Tetragonal RuGe2 from first principles

RuGe2 was derived from FeSi2 (P4/mmm) by replacing Fe by Ru, then replacing Si by Ge.

Method
We optimised the atoms and lattice with plane-wave r2SCAN in VASP, keeping the symmetry. We then ran the hybrid HSE06 (VASP) and RPA@r2SCAN (VASP) on the result. For comparison we relaxed it with PBEsol (GPAW).

Computing times, on virtual CPUs of a shared Intel Xeon server
Method | k-points | One run
r2SCAN (VASP) | 13×13×7 | not given
PBEsol (GPAW) | 13×13×7 | 40 s on 2 CPUs
SCAN (GPAW) | 13×13×7 | 3.4 min on 2 CPUs
OFR2 (VASP) | 13×13×7 | not given
HSE06 (VASP) | 10×10×6 | not given
RPA@r2SCAN (VASP) | n/a | not given
One run is the wall time to compute the 3-atom cell from scratch, at fixed geometry with those k-points, plus any analysis of its bands, orbitals and charges, which differs between methods. HSE06 (VASP) takes its exact exchange from every second k-point along each axis. The RPA's time for a cell covers about twenty starts of its program, on the primitive cell and several k-meshes, which count as one run.

The RPA's numerical error is about 5 meV per atom in a crystal with a clear gap and 15 in one without, or at times three times that, so it doesn't resolve smaller differences. The Fermi velocity is from interpolated bands, which at times puts it 10 to 20% too low. HSE06 tends to make a metal's bands too wide and its moments too large, so a GGA is often nearer to measurement. The density of states is a broadened average over interpolated bands, and can be 20% or more from the value at the Fermi level itself.

Structure
The crystal is tetragonal (P4/mmm). Its primitive cell in extended XYZ format, in Å:
3
Lattice="2.968 0 0 0 2.968 0 0 0 5.4864" pbc="T T T"
Ge 1.484 1.484 1.511
Ge 1.484 1.484 3.975
Ru 0 0 0

Properties
Property | Method and value
Formation energy (eV/atom) | r2SCAN gives −0.146, PBEsol gives −0.229, RPA@r2SCAN gives −0.141
Volume per atom (Å³) | r2SCAN gives 16.11, PBEsol gives 15.92
Bulk modulus (GPa) | r2SCAN gives 145, PBEsol gives 148
Density of states at E_F (states/eV per atom) | r2SCAN gives 0.22, HSE06 gives 0.16, PBEsol gives 0.25
Shear modulus (GPa) | r2SCAN gives 76, PBEsol gives 72
Debye temperature from elasticity (K) | r2SCAN gives 393, PBEsol gives 384
Highest phonon at Γ (cm⁻¹) | PBEsol gives 313
Mean Fermi velocity (10⁵ m/s) | r2SCAN gives 3.3, HSE06 gives 3.9, PBEsol gives 3.3

It has no band gap in r2SCAN, and the states at the Fermi level are mainly Ru d. It has none in HSE06 either. The machine-learned potential MACE-MPA-0 disagrees on the shear modulus, giving 49 GPa.

Stability
At 0 K, PBEsol finds no imaginary vibration at the zone centre.